Pt3Zn3Ge2 (Pm)

The starting structure is that of Cu3Sn (Pmmn), with Sn replaced by Ge and Cu replaced by equal parts of Pt and Zn in one ordered arrangement.

Structure relaxed by PBEsol in a DFT program. Relaxed separately: r2SCAN.

Computing times, on virtual CPUs of a shared Intel Xeon (Granite Rapids) server
Method | k-points | One run
PBEsol | 7×9×6 | 3.5 min on 1 CPU
r2SCAN | 7×9×6 | 2.8 min on 2 CPUs
One run is the wall time to compute the 8-atom cell from scratch, at fixed geometry with those k-points, plus any analysis of its bands, orbitals and charges, which differs between methods.

The density of states is a broadened average over interpolated bands, and can be 20% or more from the value at the Fermi level itself. The k-mesh alone can make changes of about 3% in the density of states, so its trend here is hardly resolved.

The crystal is monoclinic (Pm). Its primitive cell in fractional coordinates:
a, b, c = 5.443, 3.973, 5.768 Å; α, β, γ = 90°, 90.79°, 90°
Zn 0.9176 0 0.2618
Zn 0.2076 0.5 0.2205
Zn 0.0752 0.5 0.7569
Ge 0.5991 0.5 0.4782
Ge 0.4266 0 0.9791
Pt 0.7244 0.5 0.0572
Pt 0.7718 0 0.6915
Pt 0.2778 0 0.5548

Property | PBEsol | r2SCAN
Formation energy (eV/atom) | −0.341 | −0.350
Volume per atom (Å³) | 15.59 | 15.98
Density of states at E_F (states/eV per atom) | 0.32 | 0.30

It has no band gap in PBEsol. The machine-learned potential PET-MAD-S 1.6 has no result, as it relaxes the parent to another structure.